Relaxed structures: In2Ga2AsSb3

In In2Ga2AsSb3 at 0.5 GPa, every Sb atom was replaced by P or Bi. Each began in the structure of In2Ga2AsSb3, and the atoms and the lattice relaxed at 0.5 GPa within its symmetry.

In2Ga2AsSb3 (Imm2), at 0.5 GPa, relaxed in vdW-DF-cx (SIESTA):
{"group": "Imm2", "cell": {"a": 5.553, "b": 5.576, "c": 13.792}, "sites": [["As", "2a", 0, 0, 0.7583], ["Ga", "2a", 0, 0, 0.4871], ["Ga", "2b", 0, 0.5, 0.735], ["In", "2a", 0, 0, 0.9508], ["In", "2b", 0, 0.5, 0.2258], ["Sb", "2a", 0, 0, 0.2895], ["Sb", "2b", 0, 0.5, 0.0188], ["Sb", "2b", 0, 0.5, 0.5347]]}

In2Ga2AsP3 (Imm2), at 0.5 GPa, relaxed in r2SCAN (our DFT code):
{"group": "Imm2", "cell": {"a": 5.112, "b": 5.12, "c": 12.663}, "sites": [["As", "2a", 0, 0, 0.2279], ["Ga", "2a", 0, 0, 0.5266], ["Ga", "2b", 0, 0.5, 0.7758], ["In", "2a", 0, 0, 0.0206], ["In", "2b", 0, 0.5, 0.2832], ["P", "2a", 0, 0, 0.7174], ["P", "2b", 0, 0.5, 0.4833], ["P", "2b", 0, 0.5, 0.9652]]}

In2Ga2AsP3 (Imm2), at 0.5 GPa, relaxed in PBE (our DFT code):
{"group": "Imm2", "cell": {"a": 5.155, "b": 5.156, "c": 12.801}, "sites": [["As", "2a", 0, 0, 0.2272], ["Ga", "2a", 0, 0, 0.5262], ["Ga", "2b", 0, 0.5, 0.7753], ["In", "2a", 0, 0, 0.0199], ["In", "2b", 0, 0.5, 0.2849], ["P", "2a", 0, 0, 0.7175], ["P", "2b", 0, 0.5, 0.4842], ["P", "2b", 0, 0.5, 0.9647]]}

In2Ga2AsP3 (Imm2), at 0.5 GPa, relaxed in vdW-DF-cx (SIESTA):
{"group": "Imm2", "cell": {"a": 5.171, "b": 5.174, "c": 12.613}, "sites": [["As", "2a", 0, 0, 0.228], ["Ga", "2a", 0, 0, 0.5251], ["Ga", "2b", 0, 0.5, 0.7741], ["In", "2a", 0, 0, 0.018], ["In", "2b", 0, 0.5, 0.2836], ["P", "2a", 0, 0, 0.719], ["P", "2b", 0, 0.5, 0.4859], ["P", "2b", 0, 0.5, 0.9664]]}

In2Ga2AsBi3 (Imm2), at 0.5 GPa, relaxed in r2SCAN (our DFT code):
{"group": "Imm2", "cell": {"a": 5.607, "b": 5.638, "c": 14.31}, "sites": [["As", "2a", 0, 0, 0.7603], ["Bi", "2a", 0, 0, 0.2904], ["Bi", "2b", 0, 0.5, 0.0216], ["Bi", "2b", 0, 0.5, 0.5363], ["Ga", "2a", 0, 0, 0.4842], ["Ga", "2b", 0, 0.5, 0.7357], ["In", "2a", 0, 0, 0.9444], ["In", "2b", 0, 0.5, 0.2271]]}

In2Ga2AsBi3 (Imm2), at 0.5 GPa, relaxed in PBE (our DFT code):
{"group": "Imm2", "cell": {"a": 5.675, "b": 5.689, "c": 14.468}, "sites": [["As", "2a", 0, 0, 0.7575], ["Bi", "2a", 0, 0, 0.292], ["Bi", "2b", 0, 0.5, 0.0211], ["Bi", "2b", 0, 0.5, 0.5364], ["Ga", "2a", 0, 0, 0.4867], ["Ga", "2b", 0, 0.5, 0.7373], ["In", "2a", 0, 0, 0.9417], ["In", "2b", 0, 0.5, 0.2272]]}
